Computed properties of Sc2In2SbTe3 (Imm2)

This crystal was derived from In4SbTe3 (I4/mmm) by replacing 50% of the In by Al in an ordered pattern, then replacing Al by Sc.

PBEsol: plane-wave DFT (VASP), gave the structure
HSE06: hybrid DFT (VASP), at the PBEsol geometry
PET-OMat-S: machine-learned potential, relaxed for itself

Computing times, on virtual CPUs of a shared AMD EPYC server
Method | k-points | One run
PBEsol (VASP) | 8×8×8 | 3.2 min on 6 CPUs
r2SCAN (VASP) | 8×8×8 | 6.1 min on 6 CPUs
HSE06 (VASP) | 6×6×6 | 55 min on 16 CPUs
PET-OMat-S | n/a | under 1 s on 1 CPU
One run is the wall time to compute the 8-atom cell from scratch, at fixed geometry with those k-points, plus any analysis of its bands, orbitals and charges, which differs between methods. HSE06 (VASP) takes its exact exchange from every second k-point along each axis.

HSE06 tends to make a metal's bands too wide and its moments too large, so a GGA is often nearer to measurement. The density of states is a broadened average over interpolated bands, and can be 20% or more from the value at the Fermi level itself.

Formation energy (eV/atom): PBEsol gives −0.656, PET-OMat-S gives −0.669
Volume per atom (Å³): PBEsol gives 28.07, PET-OMat-S gives 29.81
Bulk modulus (GPa): PET-OMat-S gives 41
Density of states at E_F (states/eV per atom): PBEsol gives 0.39, HSE06 gives 0.23

It has no band gap in PBEsol, and the states at the Fermi level are mainly Sc d. It has none in HSE06 either.

At 0 K, PET-OMat-S finds no imaginary vibration in a supercell of 64 atoms.

Orthorhombic, Imm2 (No. 44), with a = 5.926 Å, b = 6.154 Å, c = 12.318 Å
Sc 2b (0, 1/2, 0.0026), 2a (0, 0, 0.7524)
In 2b (1/2, 0, 0.0021), 2a (0, 0, 0.2348)
Sb 2a (0, 0, 0.9899)
Te 2a (0, 0, 0.5157), 2b (1/2, 0, 0.2633), 2b (0, 1/2, 0.2392)